Relaxed structures: Ga2Al3N4P

In Ga2Al3N4P, one N atom in 20 (next to 4 Al) was replaced by C, Si or As. All runs used one cell of 50 atoms, in which the atoms and the lattice relaxed.

Ga2Al3N4P (I-4m2), relaxed in r2SCAN+D3(BJ)-ATM:
{"group": "I-4m2", "cell": {"a": 3.286, "c": 22.45}, "sites": [["Al", "2a", 0, 0, 0], ["Al", "4e", 0, 0, 0.4112], ["Ga", "4e", 0, 0, 0.1821], ["N", "4f", 0, 0.5, 0.0445], ["N", "4f", 0, 0.5, 0.6326], ["P", "2c", 0, 0.5, 0.25]]}

Ga2Al3N4P (I-4m2), relaxed in HSE06:
{"group": "I-4m2", "cell": {"a": 3.294, "c": 22.474}, "sites": [["Al", "2a", 0, 0, 0], ["Al", "4e", 0, 0, 0.4115], ["Ga", "4e", 0, 0, 0.1817], ["N", "4f", 0, 0.5, 0.0443], ["N", "4f", 0, 0.5, 0.6323], ["P", "2c", 0, 0.5, 0.25]]}

C substituting for N (next to 4 Al) in Ga2Al3N4P (I-4m2), 1 in 20, relaxed in r2SCAN:
50
Lattice="-6.5085 3.2744 0 3.2546 6.5493 0 4.8815 1.6375 -11.5157" pbc="T T T"
Al -1.627 4.912 -11.505
Al 1.62 4.915 -11.508
Al 4.883 4.913 -11.514
Al 1.626 8.186 -11.514
Al 4.889 8.184 -11.508
N 1.627 3.275 -10.475
N 4.86 3.259 -10.456
N 1.646 6.531 -10.456
N 4.863 6.567 -10.456
N 1.649 9.84 -10.456
Al 3.25 3.269 -9.464
Al 3.255 6.549 -9.457
Al 6.509 6.543 -9.49
Al 0 6.555 -9.49
Al 3.259 9.83 -9.464
N 0 8.187 -8.457
N 3.249 1.631 -8.447
N 0.005 4.919 -8.447
N 3.254 4.907 -8.441
N 3.256 8.192 -8.441
Ga -1.627 4.912 -7.346
Ga 1.625 4.913 -7.337
Ga 4.884 4.907 -7.346
Ga 1.625 8.191 -7.346
Ga 4.884 8.186 -7.337
P -1.6 3.274 -5.776
P 1.627 3.275 -5.761
P -1.654 6.55 -5.776
P 4.895 6.545 -5.782
P 1.614 6.553 -5.782
Ga -3.237 3.266 -4.185
Ga 3.255 6.549 -4.198
Ga -0.017 6.558 -4.185
Ga 0.012 3.279 -4.14
Ga -3.266 6.545 -4.14
N -0.018 1.613 -3.099
N -3.239 4.882 -3.094
N -0.015 4.942 -3.094
N 3.273 4.936 -3.099
N 0 8.187 -3.08
Al -1.625 1.644 -2.038
Al -4.884 4.907 -2.035
Al -1.627 4.912 -2.036
Al 1.63 4.917 -2.035
Al -1.629 8.18 -2.038
N -4.886 3.248 -1.028
N -1.654 3.277 -1.03
C 1.627 3.275 -1.035
N -1.6 6.547 -1.03
N 1.632 6.575 -1.028

C substituting for N (next to 4 Al) in Ga2Al3N4P (I-4m2), 1 in 20, relaxed in PBEsol:
50
Lattice="-6.519 3.275 0 3.2597 6.5505 0 4.8894 1.6377 -11.5039" pbc="T T T"
Al -1.63 4.913 -11.494
Al 1.622 4.916 -11.496
Al 4.888 4.914 -11.502
Al 1.631 8.187 -11.502
Al 4.898 8.185 -11.496
N 1.63 3.275 -10.464
N 4.867 3.26 -10.446
N 1.65 6.533 -10.445
N 4.87 6.567 -10.445
N 1.652 9.841 -10.446
Al 3.254 3.269 -9.454
Al 6.52 6.543 -9.483
Al 0 6.558 -9.483
Al 3.265 9.832 -9.454
Al 3.26 6.55 -9.446
N 3.254 1.629 -8.438
N 0.005 4.921 -8.438
N 3.259 4.907 -8.431
N 0 8.188 -8.448
N 3.261 8.194 -8.431
Ga -1.63 4.913 -7.343
Ga 1.627 4.914 -7.332
Ga 4.892 4.907 -7.342
Ga 1.627 8.194 -7.342
Ga 4.892 8.187 -7.332
P -1.597 3.276 -5.767
P 1.63 3.275 -5.753
P -1.662 6.55 -5.767
P 4.905 6.546 -5.774
P 1.615 6.555 -5.774
Ga -3.239 3.265 -4.181
Ga -0.02 6.56 -4.181
Ga 3.26 6.55 -4.195
Ga 0.015 3.28 -4.131
Ga -3.274 6.545 -4.131
N -0.017 1.613 -3.095
N -3.244 4.881 -3.09
N -0.015 4.944 -3.09
N 3.277 4.938 -3.095
N 0 8.188 -3.078
Al -1.627 1.644 -2.037
Al -4.891 4.905 -2.034
Al -1.63 4.913 -2.034
Al 1.632 4.92 -2.034
Al -1.632 8.181 -2.037
N -4.894 3.249 -1.026
N -1.657 3.278 -1.029
C 1.63 3.275 -1.033
N -1.603 6.548 -1.029
N 1.634 6.577 -1.026

C substituting for N (next to 4 Al) in Ga2Al3N4P (I-4m2), 1 in 20, relaxed in r2SCAN+D3(BJ)-ATM:
50
Lattice="-6.4809 3.2736 0 3.2412 6.5485 0 4.861 1.6375 -11.4838" pbc="T T T"
Al -1.62 4.911 -11.471
Al 1.613 4.914 -11.474
Al 4.862 4.912 -11.481
Al 1.62 8.185 -11.481
Al 4.869 8.183 -11.474
N 1.621 3.274 -10.447
N 4.84 3.259 -10.429
N 1.64 6.531 -10.429
N 4.843 6.566 -10.429
N 1.642 9.838 -10.429
Al 6.482 6.542 -9.462
Al 0 6.555 -9.462
Al 3.237 3.269 -9.436
Al 3.241 6.549 -9.43
Al 3.246 9.828 -9.436
N 3.236 1.63 -8.426
N 0.005 4.918 -8.426
N 3.24 4.906 -8.42
N 0.001 8.185 -8.436
N 3.242 8.191 -8.42
Ga -1.62 4.911 -7.324
Ga 1.618 4.912 -7.315
Ga 4.864 4.907 -7.324
Ga 1.618 8.19 -7.324
Ga 4.864 8.185 -7.315
P -1.586 3.274 -5.765
P 1.621 3.274 -5.751
P -1.653 6.548 -5.765
P 4.878 6.545 -5.771
P 1.604 6.552 -5.771
Ga -3.22 3.264 -4.171
Ga 3.241 6.549 -4.186
Ga -0.02 6.558 -4.171
Ga 0.015 3.279 -4.121
Ga -3.254 6.543 -4.121
N -0.018 1.612 -3.091
N -3.224 4.88 -3.086
N -0.015 4.943 -3.086
N 3.259 4.937 -3.091
N 0.001 8.185 -3.073
Al -1.618 1.643 -2.03
Al -4.863 4.904 -2.027
Al -1.62 4.911 -2.027
Al 1.623 4.918 -2.027
Al -1.622 8.179 -2.03
N -4.865 3.248 -1.026
N -1.647 3.276 -1.029
C 1.621 3.274 -1.036
N -1.593 6.546 -1.029
N 1.625 6.574 -1.026

C substituting for N (next to 4 Al) in Ga2Al3N4P (I-4m2), 1 in 20, relaxed in HSE06:
50
Lattice="-6.5041 3.2729 0 3.2524 6.5465 0 4.8782 1.6368 -11.5138" pbc="T T T"
Al -1.626 4.91 -11.503
Al 1.619 4.913 -11.506
Al 4.878 4.911 -11.511
Al 1.626 8.182 -11.511
Al 4.886 8.18 -11.506
N 1.626 3.273 -10.477
N 4.856 3.258 -10.458
N 1.646 6.529 -10.458
N 4.859 6.564 -10.458
N 1.648 9.835 -10.458
Al 3.247 3.267 -9.469
Al 3.252 6.547 -9.462
Al 6.505 6.54 -9.496
Al 0 6.553 -9.496
Al 3.257 9.826 -9.469
N 3.247 1.629 -8.452
N 0.005 4.917 -8.452
N 0 8.183 -8.462
N 3.251 4.904 -8.445
N 3.253 8.189 -8.445
Ga -1.626 4.91 -7.356
Ga 4.881 4.905 -7.355
Ga 1.623 8.188 -7.355
Ga 1.624 4.911 -7.346
Ga 4.881 8.182 -7.346
P -1.595 3.273 -5.775
P 1.626 3.273 -5.76
P -1.656 6.546 -5.775
P 4.893 6.542 -5.781
P 1.611 6.551 -5.781
Ga -3.233 3.264 -4.175
Ga 3.252 6.547 -4.189
Ga -0.019 6.556 -4.175
Ga 0.013 3.278 -4.126
Ga -3.265 6.542 -4.126
N -0.019 1.612 -3.093
N -3.236 4.879 -3.088
N -0.016 4.941 -3.088
N 3.271 4.934 -3.093
N 0 8.183 -3.074
Al -1.624 1.643 -2.031
Al -4.88 4.903 -2.028
Al -1.626 4.91 -2.029
Al 1.628 4.916 -2.028
Al -1.628 8.177 -2.031
N -4.882 3.247 -1.024
N -1.653 3.276 -1.027
C 1.626 3.273 -1.031
N -1.599 6.544 -1.027
N 1.631 6.573 -1.024

Si substituting for N (next to 4 Al) in Ga2Al3N4P (I-4m2), 1 in 20, relaxed in r2SCAN:
50
Lattice="-6.5488 3.3137 0 3.2751 6.6287 0 4.912 1.6575 -11.6295" pbc="T T T"
Al -1.637 4.971 -11.593
Al 1.592 4.97 -11.593
Al 4.958 8.288 -11.593
Al 4.686 4.974 -11.467
Al 1.864 8.283 -11.467
N 1.638 3.314 -10.54
N 4.854 3.274 -10.488
N 1.688 6.584 -10.486
N 4.863 6.673 -10.486
N 1.697 9.984 -10.488
Al 6.553 6.607 -9.562
Al -0.002 6.65 -9.562
Al 3.249 3.282 -9.496
Al 3.275 6.629 -9.458
Al 3.301 9.976 -9.496
N 3.266 1.631 -8.512
N 0.009 4.998 -8.512
N 3.273 4.953 -8.499
N 0.001 8.286 -8.533
N 3.278 8.304 -8.499
Ga -1.637 4.971 -7.411
Ga 1.627 4.978 -7.399
Ga 4.916 4.952 -7.416
Ga 1.634 8.305 -7.416
Ga 4.923 8.28 -7.399
P -1.498 3.315 -5.854
P -1.776 6.628 -5.854
P 1.563 6.64 -5.883
P 4.987 6.617 -5.883
P 1.638 3.314 -5.828
Ga 3.275 6.629 -4.393
Ga -3.176 3.258 -4.306
Ga -0.097 6.684 -4.306
Ga 0.076 3.335 -4.117
Ga -3.349 6.607 -4.117
N -0.06 1.569 -3.214
N -3.22 4.857 -3.19
N -0.054 5.085 -3.19
N 3.335 5.06 -3.214
N 0.001 8.286 -3.146
Al -4.921 4.678 -2.239
Al 1.648 5.265 -2.239
Al -1.639 1.704 -2.078
Al -1.637 4.971 -2.061
Al -1.635 8.239 -2.078
Si 1.638 3.314 -1.12
N -4.935 3.193 -1.03
N -1.746 3.333 -1.034
N -1.528 6.61 -1.034
N 1.661 6.749 -1.03

Si substituting for N (next to 4 Al) in Ga2Al3N4P (I-4m2), 1 in 20, relaxed in PBEsol:
50
Lattice="-6.5458 3.3198 0 3.2738 6.6413 0 4.9098 1.6607 -11.6028" pbc="T T T"
Al -1.636 4.981 -11.562
Al 1.59 4.979 -11.562
Al 4.957 8.304 -11.562
Al 4.685 4.982 -11.446
Al 1.863 8.3 -11.446
N 1.637 3.321 -10.515
N 4.858 3.285 -10.468
N 1.683 6.602 -10.469
N 4.864 6.681 -10.469
N 1.69 9.998 -10.468
Al 3.249 3.289 -9.471
Al 6.549 6.618 -9.537
Al -0.002 6.665 -9.537
Al 3.298 9.994 -9.471
Al 3.274 6.641 -9.437
N 3.268 1.631 -8.497
N 0.006 5.01 -8.497
N 3.271 4.964 -8.484
N 0.001 8.301 -8.51
N 3.277 8.319 -8.484
Ga -1.636 4.981 -7.388
Ga 1.625 4.991 -7.387
Ga 4.911 4.957 -7.396
Ga 1.636 8.325 -7.396
Ga 4.923 8.292 -7.387
P 5.004 6.629 -5.872
P 1.544 6.653 -5.872
P -1.443 3.322 -5.834
P 1.637 3.321 -5.821
P -1.829 6.639 -5.834
Ga 3.274 6.641 -4.402
Ga -3.147 3.26 -4.306
Ga -0.125 6.701 -4.306
Ga 0.11 3.343 -4.061
Ga -3.382 6.618 -4.061
N -0.06 1.559 -3.206
N -3.216 4.852 -3.179
N -0.056 5.109 -3.179
N 3.334 5.082 -3.206
N 0.001 8.301 -3.144
Al -4.919 4.659 -2.242
Al 1.647 5.302 -2.242
Al -1.639 1.708 -2.075
Al -1.636 4.981 -2.052
Al -1.633 8.253 -2.075
Si 1.637 3.321 -1.157
N -4.933 3.193 -1.019
N -1.746 3.338 -1.033
N -1.527 6.623 -1.033
N 1.661 6.768 -1.019

Si substituting for N (next to 4 Al) in Ga2Al3N4P (I-4m2), 1 in 20, relaxed in r2SCAN+D3(BJ)-ATM:
50
Lattice="-6.5322 3.3061 0 3.267 6.6138 0 4.8996 1.6539 -11.593" pbc="T T T"
Al -1.633 4.96 -11.556
Al 1.588 4.959 -11.556
Al 4.946 8.269 -11.556
Al 4.676 4.963 -11.432
Al 1.858 8.265 -11.432
N 1.633 3.307 -10.508
N 4.843 3.267 -10.456
N 1.683 6.57 -10.454
N 4.851 6.658 -10.454
N 1.691 9.96 -10.456
Al 3.241 3.274 -9.466
Al -0.002 6.635 -9.532
Al 6.536 6.593 -9.532
Al 3.293 9.953 -9.466
Al 3.267 6.614 -9.428
N 3.258 1.627 -8.487
N 3.264 4.942 -8.474
N 0.009 4.987 -8.487
N 0.001 8.267 -8.507
N 3.27 8.286 -8.474
Ga 4.904 4.94 -7.392
Ga -1.633 4.96 -7.387
Ga 1.623 4.966 -7.376
Ga 1.63 8.287 -7.392
Ga 4.911 8.261 -7.376
P 1.556 6.625 -5.866
P 4.978 6.602 -5.866
P -1.486 3.307 -5.835
P 1.633 3.307 -5.809
P -1.78 6.613 -5.835
Ga 3.267 6.614 -4.383
Ga -3.164 3.25 -4.295
Ga -0.101 6.67 -4.295
Ga 0.08 3.328 -4.096
Ga -3.346 6.592 -4.096
N -0.061 1.563 -3.203
N -3.211 4.844 -3.179
N -0.054 5.076 -3.179
N 3.328 5.051 -3.203
N 0.001 8.267 -3.136
Al -4.909 4.663 -2.233
Al 1.644 5.257 -2.233
Al -1.635 1.7 -2.072
Al -1.633 4.96 -2.054
Al -1.631 8.22 -2.072
Si 1.633 3.307 -1.123
N -4.922 3.185 -1.025
N -1.741 3.325 -1.031
N -1.524 6.595 -1.031
N 1.657 6.735 -1.025

Si substituting for N (next to 4 Al) in Ga2Al3N4P (I-4m2), 1 in 20, relaxed in HSE06:
50
Lattice="-6.5477 3.3074 0 3.2746 6.6164 0 4.9112 1.6545 -11.6354" pbc="T T T"
Al -1.637 4.962 -11.6
Al 1.592 4.961 -11.599
Al 4.958 8.271 -11.599
Al 4.683 4.965 -11.471
Al 1.867 8.268 -11.471
N 1.637 3.308 -10.549
N 4.851 3.267 -10.495
N 1.689 6.571 -10.492
N 4.86 6.662 -10.492
N 1.698 9.966 -10.495
Al -0.002 6.64 -9.577
Al 6.551 6.593 -9.577
Al 3.247 3.274 -9.507
Al 3.275 6.616 -9.467
Al 3.302 9.959 -9.507
N 3.264 1.626 -8.522
N 3.273 4.943 -8.508
N 0.01 4.99 -8.522
N 0.001 8.27 -8.543
N 3.277 8.29 -8.508
Ga 4.916 4.942 -7.431
Ga -1.637 4.962 -7.429
Ga 1.628 4.969 -7.413
Ga 1.633 8.291 -7.431
Ga 4.922 8.264 -7.413
P -1.497 3.31 -5.855
P -1.776 6.614 -5.855
P 1.562 6.629 -5.885
P 4.987 6.604 -5.885
P 1.637 3.308 -5.826
Ga 3.275 6.616 -4.389
Ga -3.176 3.252 -4.3
Ga -0.098 6.672 -4.3
Ga 0.075 3.329 -4.11
Ga -3.348 6.595 -4.11
N -0.061 1.567 -3.211
N -3.219 4.849 -3.187
N 3.335 5.05 -3.211
N -0.054 5.075 -3.187
N 0.001 8.27 -3.143
Al -4.921 4.669 -2.235
Al 1.648 5.255 -2.235
Al -1.638 1.701 -2.074
Al -1.637 4.962 -2.056
Al -1.635 8.223 -2.074
Si 1.637 3.308 -1.112
N -4.934 3.187 -1.027
N -1.746 3.326 -1.031
N -1.527 6.597 -1.031
N 1.661 6.736 -1.027

As substituting for N (next to 4 Al) in Ga2Al3N4P (I-4m2), 1 in 20, relaxed in r2SCAN:
50
Lattice="-6.6412 3.3241 0 3.3206 6.6481 0 4.9809 1.662 -11.4414" pbc="T T T"
Al -1.66 4.986 -11.411
Al 1.625 4.983 -11.409
Al 5.016 8.314 -11.409
Al 4.72 4.989 -11.238
Al 1.921 8.307 -11.238
N 1.66 3.324 -10.377
N 4.924 3.286 -10.329
N 1.71 6.611 -10.322
N 4.932 6.686 -10.322
N 1.717 10.01 -10.329
Al 6.643 6.635 -9.389
Al -0.002 6.662 -9.389
Al 3.292 3.286 -9.335
Al 3.321 6.648 -9.289
Al 3.349 10.01 -9.335
N 3.309 1.637 -8.375
N 0.012 5.011 -8.375
N 3.322 4.963 -8.37
N 0 8.31 -8.403
N 3.319 8.333 -8.37
Ga -1.66 4.986 -7.276
Ga 1.654 4.982 -7.256
Ga 4.987 4.971 -7.281
Ga 1.654 8.325 -7.281
Ga 4.987 8.314 -7.256
P -1.613 3.322 -5.754
P -1.708 6.65 -5.754
P 5.018 6.639 -5.77
P 1.623 6.657 -5.77
P 1.66 3.324 -5.715
Ga 3.321 6.648 -4.314
Ga -3.271 3.28 -4.25
Ga 0.015 3.339 -4.172
Ga -3.336 6.633 -4.172
Ga -0.049 6.692 -4.25
N -0.044 1.605 -3.137
N -3.281 4.91 -3.123
N 3.365 5.043 -3.137
N -0.039 5.062 -3.123
N 0 8.31 -3.077
Al -4.988 4.704 -2.241
Al 1.667 5.268 -2.241
Al -1.664 1.702 -2.06
Al -1.66 4.986 -2.054
Al -1.657 8.27 -2.06
N -4.997 3.236 -1.02
N -1.743 3.34 -1.011
As 1.66 3.324 -1.039
N -1.578 6.632 -1.011
N 1.676 6.736 -1.02

As substituting for N (next to 4 Al) in Ga2Al3N4P (I-4m2), 1 in 20, relaxed in PBEsol:
50
Lattice="-6.6468 3.3277 0 3.3233 6.6552 0 4.9851 1.6638 -11.421" pbc="T T T"
Al -1.662 4.991 -11.39
Al 1.625 4.989 -11.387
Al 5.022 8.322 -11.387
Al 4.718 4.994 -11.212
Al 1.929 8.317 -11.212
N 1.662 3.328 -10.359
N 4.929 3.288 -10.309
N 1.711 6.616 -10.303
N 4.935 6.694 -10.303
N 1.718 10.022 -10.309
Al 6.649 6.639 -9.378
Al -0.002 6.671 -9.378
Al 3.293 3.288 -9.318
Al 3.323 6.655 -9.269
Al 3.353 10.023 -9.318
N 3.312 1.635 -8.362
N 0.012 5.02 -8.362
N 3.326 4.967 -8.356
N 0 8.319 -8.389
N 3.32 8.343 -8.356
Ga -1.662 4.991 -7.27
Ga 4.993 4.975 -7.274
Ga 1.654 8.336 -7.274
Ga 1.655 4.988 -7.25
Ga 4.991 8.323 -7.25
P 5.026 6.646 -5.761
P 1.62 6.665 -5.761
P -1.606 3.327 -5.743
P 1.662 3.328 -5.706
P -1.718 6.656 -5.743
Ga 3.323 6.655 -4.306
Ga -3.269 3.282 -4.239
Ga 0.02 3.343 -4.153
Ga -3.343 6.64 -4.153
Ga -0.055 6.701 -4.239
N -0.045 1.606 -3.132
N -3.283 4.915 -3.118
N 3.369 5.049 -3.132
N -0.041 5.068 -3.118
N 0 8.319 -3.072
Al -4.992 4.702 -2.242
Al 1.668 5.281 -2.242
Al -1.664 1.706 -2.055
Al -1.659 8.277 -2.055
Al -1.662 4.991 -2.049
N -5.002 3.237 -1.015
N -1.747 3.344 -1.011
As 1.662 3.328 -1.038
N -1.577 6.639 -1.011
N 1.679 6.746 -1.015

As substituting for N (next to 4 Al) in Ga2Al3N4P (I-4m2), 1 in 20, relaxed in r2SCAN+D3(BJ)-ATM:
50
Lattice="-6.6273 3.3167 0 3.3135 6.6333 0 4.9704 1.6583 -11.402" pbc="T T T"
Al -1.657 4.975 -11.372
Al 1.621 4.972 -11.369
Al 5.006 8.295 -11.369
Al 4.709 4.978 -11.198
Al 1.918 8.289 -11.198
N 1.657 3.317 -10.342
N 4.914 3.279 -10.293
N 1.706 6.595 -10.286
N 4.921 6.671 -10.286
N 1.713 9.988 -10.293
Al -0.002 6.647 -9.359
Al 6.629 6.619 -9.359
Al 3.285 3.278 -9.303
Al 3.314 6.633 -9.256
Al 3.343 9.988 -9.303
N 0 8.292 -8.376
N 3.302 1.633 -8.348
N 0.012 5 -8.348
N 3.315 4.952 -8.342
N 3.312 8.315 -8.342
Ga -1.657 4.975 -7.253
Ga 4.977 4.96 -7.258
Ga 1.65 8.307 -7.258
Ga 1.651 4.97 -7.233
Ga 4.976 8.296 -7.233
P 1.62 6.642 -5.75
P 5.007 6.624 -5.75
P -1.609 3.315 -5.734
P 1.657 3.317 -5.695
P -1.705 6.635 -5.734
Ga 3.314 6.633 -4.298
Ga -3.264 3.272 -4.235
Ga 0.015 3.332 -4.155
Ga -3.329 6.618 -4.155
Ga -0.05 6.678 -4.235
N -0.045 1.602 -3.125
N -3.274 4.899 -3.112
N 3.358 5.032 -3.125
N -0.039 5.051 -3.112
N 0 8.292 -3.065
Al -4.977 4.693 -2.234
Al 1.664 5.257 -2.234
Al -1.66 1.699 -2.052
Al -1.654 8.251 -2.052
Al -1.657 4.975 -2.047
N -4.987 3.229 -1.015
N -1.739 3.333 -1.008
As 1.657 3.317 -1.035
N -1.574 6.617 -1.008
N 1.673 6.721 -1.015

As substituting for N (next to 4 Al) in Ga2Al3N4P (I-4m2), 1 in 20, relaxed in HSE06:
50
Lattice="-6.6417 3.3243 0 3.3208 6.6485 0 4.9813 1.6621 -11.4228" pbc="T T T"
Al -1.66 4.986 -11.392
Al 1.625 4.983 -11.39
Al 5.016 8.314 -11.39
Al 4.716 4.989 -11.214
Al 1.926 8.308 -11.214
N 1.66 3.324 -10.363
N 4.924 3.286 -10.314
N 1.711 6.611 -10.307
N 4.931 6.686 -10.307
N 1.718 10.011 -10.314
Al 6.644 6.633 -9.383
Al -0.002 6.664 -9.383
Al 3.291 3.284 -9.326
Al 3.321 6.649 -9.278
Al 3.35 10.013 -9.326
N 3.309 1.636 -8.368
N 0.012 5.013 -8.368
N 3.323 4.963 -8.363
N 0 8.311 -8.396
N 3.318 8.334 -8.363
Ga -1.66 4.986 -7.274
Ga 1.654 4.983 -7.255
Ga 4.988 4.971 -7.279
Ga 1.654 8.327 -7.279
Ga 4.987 8.314 -7.255
P 5.02 6.639 -5.761
P 1.622 6.658 -5.761
P -1.609 3.323 -5.744
P 1.66 3.324 -5.707
P -1.712 6.65 -5.744
Ga 3.321 6.649 -4.301
Ga -3.269 3.28 -4.236
Ga 0.018 3.34 -4.154
Ga -3.339 6.633 -4.154
Ga -0.052 6.693 -4.236
N -0.044 1.605 -3.127
N -3.282 4.91 -3.113
N 3.365 5.043 -3.127
N -0.039 5.062 -3.113
N 0 8.311 -3.067
Al -4.988 4.703 -2.232
Al 1.667 5.27 -2.232
Al -1.663 1.702 -2.05
Al -1.66 4.986 -2.044
Al -1.658 8.271 -2.05
N -4.997 3.236 -1.014
N -1.744 3.34 -1.006
As 1.66 3.324 -1.03
N -1.577 6.633 -1.006
N 1.677 6.737 -1.014
